Ba4Mg3Cd (P4/mmm)

This crystal was built from Ba4Mg3Zn (P4/mmm) by replacing Zn by Cd.

Method
Our DFT code relaxed the cell in r2SCAN, with our DFT code's soft PAW datasets, plane waves to 500 eV, Gaussian smearing of 0.1 eV. A copy was also relaxed with the hybrid HSE06 (our DFT code), PBEsol (our DFT code) and the machine-learned potential PET-OMAD-S.

Computing times, on virtual CPUs of a shared AMD EPYC server
Method | k-points | One run
r2SCAN (our DFT code) | 9×9×2 | 46 s on 1 CPU
PBEsol (our DFT code) | 9×9×2 | 28 s on 1 CPU
r2SCAN+SOC (our DFT code) | 9×9×2 | 58 s on 2 CPUs
rMS-RPBEl (VASP) | 9×9×2 | not given
HSE06 (our DFT code) | 7×7×2 | 49 s on 4 CPUs
PET-OMAD-S | n/a | under 1 s on 1 CPU
One run is the wall time to compute the 8-atom cell from scratch, at fixed geometry with those k-points, plus any analysis of its bands, orbitals and charges, which differs between methods.

HSE06 tends to make a metal's bands too wide and its moments too large, so a GGA is often nearer to measurement. The density of states is a broadened average over interpolated bands, and can be 20% or more from the value at the Fermi level itself.

Structure
The crystal is tetragonal (P4/mmm). Its primitive cell in POSCAR format:
Ba4Mg3Cd
1.0
-4.3336 0 0
0 -4.3336 0
0 0 17.3996
Mg Cd Ba
3 1 4
Direct
0.5 0.5 0
0.5 0.5 0.2531
0.5 0.5 0.7469
0.5 0.5 0.5
0 0 0.1266
0 0 0.8734
0 0 0.3828
0 0 0.6172

Properties
Property | r2SCAN | HSE06 | PBEsol | PET-OMAD-S
Formation energy (eV/atom) | −0.128 | −0.125 | −0.130 | −0.101
Volume per atom (Å³) | 40.85 | 41.34 | 38.24 | 38.26
Bulk modulus (GPa) | 18 | 17 | 19 | 18
Density of states at E_F (states/eV per atom) | 0.79 | 0.78 | 0.81 | n/a
Shear modulus (GPa) | 10 | 13 | 11 | 11
Debye temperature from elasticity (K) | 160 | 179 | 163 | 163
Highest phonon at Γ (cm⁻¹) | n/a | 151 | 157 | 153

It has no band gap in r2SCAN. It has none in HSE06 either.

Stability
At 0 K, PBEsol finds no imaginary vibration at the zone centre.